Computed properties of PbCd4S3Se2 (R3m)

The starting structure is that of CdS (F-43m), with 2/5 of the S replaced by Se and 1/5 of the Cd replaced by Pb in one ordered arrangement.

r2SCAN: meta-GGA DFT (VASP), gave the structure
HSE06: hybrid DFT (VASP), at the r2SCAN geometry
PBEsol: plane-wave DFT (VASP), relaxed for itself

Computing times, on virtual CPUs of a shared AMD EPYC server
Method | k-points | One run
r2SCAN (VASP) | 6×6×6 | 4.2 min on 8 CPUs
PBEsol (VASP) | 6×6×6 | 4.4 min on 1 CPU
LAK (VASP) | 6×6×6 | 29 min on 4 CPUs
TASK (VASP) | 6×6×6 | 7.7 min on 4 CPUs
PBE0 (VASP) | 4×4×4 | 16 min on 16 CPUs
HSE06 (VASP) | 4×4×4 | 16 min on 16 CPUs
One run is the wall time to compute the 10-atom cell from scratch, at fixed geometry with those k-points, plus any analysis of its bands, orbitals and charges, which differs between methods.

A machine-learned potential finds that this structure, once disturbed, distorts and gains at least 36 meV per atom. Spin-orbit coupling is left out of the properties listed below, though the crystal holds Pb. The formation energy's elemental references include the S8 molecule.

Method | Band gap (eV) | Formation energy (eV/atom) | Volume per atom (Å³) | Harmonic-mean electron mass (m_e)
r2SCAN | 1.09 | −0.695 | 28.45 | 0.210
HSE06 | 1.59 | n/a | n/a | n/a
PBEsol | 0.67 | −0.517 | 27.73 | 0.168

In r2SCAN the gap is direct; the valence edge is mainly Se p. PBE0 typically makes a semiconductor's gap 0.5 eV too wide. The hybrid PBE0 in the program VASP disagrees on the band gap, giving 2.24 eV. TASK in the program VASP disagrees on the band gap, giving 2.03 eV.

At 0 K, the machine-learned potential PET-OMAD-S finds a vibration that is very soft or unstable.

The crystal is trigonal (R3m). Its primitive cell in POSCAR format:
PbCd4S3Se2
1.0
2.1186 3.6695 0
-2.1186 3.6695 0
0 -2.4463 18.301
S Se Cd Pb
3 2 4 1
Direct
0.9438 0.9438 0.8313
0.5498 0.5498 0.6494
0.1558 0.1558 0.4674
0.7599 0.7599 0.2798
0.3419 0.3419 0.0258
0.9907 0.9907 0.972
0.5969 0.5969 0.7908
0.2029 0.2029 0.6088
0.8091 0.8091 0.4273
0.3991 0.3991 0.1974